MoMnAs (P-43m)

MoMnAs was derived from MoMnAs (F-43m) by rearranging the As and Mo atoms into a pattern of space group P-43m.

r2SCAN: meta-GGA DFT (our DFT code), gave the structure
PBEsol: plane-wave DFT (our DFT code), relaxed for itself
PET-OMat-S: machine-learned potential, relaxed for itself
TASK: meta-GGA DFT (VASP), at the r2SCAN geometry

Computing times, on virtual CPUs of a shared AMD EPYC server
Method | k-points | One run
r2SCAN (our DFT code) | 6×6×6 | 79 s on 1 CPU
r2SCAN (VASP) | 6×6×6 | not given
PBEsol (our DFT code) | 6×6×6 | 39 s on 1 CPU
TASK (VASP) | 6×6×6 | not given
r2SCAN+rVV10 (our DFT code) | 6×6×6 | 59 s on 1 CPU
HSE06 (VASP) | 3×3×3 | not given
PET-OMat-S | n/a | under 1 s on 1 CPU
PBEsol+DMFT (w2dynamics) | 8×8×8 | not given
One run is the wall time to compute the 12-atom cell from scratch, at fixed geometry with those k-points, plus any analysis of its bands, orbitals and charges, which differs between methods. DMFT's k-points and times are for primitive cells, which can have fewer atoms, and one run covers its bands and all the iterations of its loop.

The properties listed below are for a state with no moment on Mn. The formation energy's elemental references include antiferromagnetic fcc Mn. TASK is a meta-GGA for band gaps, whose exchange depends strongly on the kinetic energy density, with LDA correlation. The density of states is a broadened average over interpolated bands, and can be 20% or more from the value at the Fermi level itself.

The crystal is cubic (P-43m). Its primitive cell in fractional coordinates:
a, b, c = 5.688, 5.688, 5.688 Å; α, β, γ = 90°, 90°, 90°
Mn 0.7582 0.7582 0.7418
Mn 0.7582 0.2418 0.2582
Mn 0.2418 0.7582 0.2582
Mn 0.2418 0.2418 0.7418
As 0.5 0.5 0.5
As 0.5 0 0
As 0 0.5 0
As 0.5 0.5 0
Mo 0 0 0.5
Mo 0 0 0
Mo 0 0.5 0.5
Mo 0.5 0 0.5

At 0 K, PBEsol finds no imaginary vibration at the zone centre. In r2SCAN another ordering, of space group F-43m, lies 278 meV/atom lower.

Property | Method and value
Formation energy (eV/atom) | r2SCAN gives 0.166, PBEsol gives 0.019, PET-OMat-S gives 0.031
Volume per atom (Å³) | r2SCAN gives 15.33, PBEsol gives 15.09, PET-OMat-S gives 15.70
Bulk modulus (GPa) | PBEsol gives 195, PET-OMat-S gives 174
Density of states within 0.4 eV of E_F (states/eV per atom) | r2SCAN gives 0.40, PBEsol gives 0.47, TASK gives 0.36
Shear modulus (GPa) | PBEsol gives 75, PET-OMat-S gives 59
Debye temperature from elasticity (K) | PBEsol gives 406, PET-OMat-S gives 364

It has no band gap in r2SCAN, and the states at the Fermi level are mainly Mn d and Mo d. Dynamical mean-field theory (PBEsol+DMFT in w2dynamics; U = 6 eV and J = 0.76 eV on Mn d; U = 3.2 eV and J = 0.53 eV on Mo d; a static U of 2 eV on As p) describes the paramagnet at 600 K. Such results depend on U and J, and some true Mott insulators stay metals. The paramagnet is a Fermi liquid. It has a mass enhancement of 1.2 and no large unscreened d moment.